Relaxed structures: MgCdZn2O4

In MgCdZn2O4, every Mg atom was replaced by Cu or Sn. Each began in the structure of MgCdZn2O4, and the atoms and the lattice relaxed within its symmetry.

CuCdZn2O4 (Pm), spin-polarized, relaxed in PBEsol (VASP):
{"group": "Pm", "cell": {"a": 5.627, "b": 3.287, "c": 5.752, "beta": 93.74}, "sites": [["Cd", "1b", 0.1741, 0.5, 0.8083], ["Cu", "1a", 0.6867, 0, 0.6899], ["O", "1a", 0.3409, 0, 0.6486], ["O", "1a", 0.691, 0, 0.321], ["O", "1b", 0.1755, 0.5, 0.1935], ["O", "1b", 0.7815, 0.5, 0.8383], ["Zn", "1a", 0.333, 0, 0.3062], ["Zn", "1b", 0.8173, 0.5, 0.1941]]}

SnCdZn2O4 (Pm), relaxed in PBEsol (VASP):
{"group": "Pm", "cell": {"a": 5.357, "b": 3.26, "c": 6.187, "beta": 91.17}, "sites": [["Cd", "1b", 0.2946, 0.5, 0.9195], ["O", "1a", 0.388, 0, 0.677], ["O", "1a", 0.5496, 0, 0.1616], ["O", "1b", 0.1114, 0.5, 0.2464], ["O", "1b", 0.8539, 0.5, 0.8388], ["Sn", "1a", 0.7778, 0, 0.6269], ["Zn", "1a", 0.2628, 0, 0.3702], ["Zn", "1b", 0.7619, 0.5, 0.1597]]}
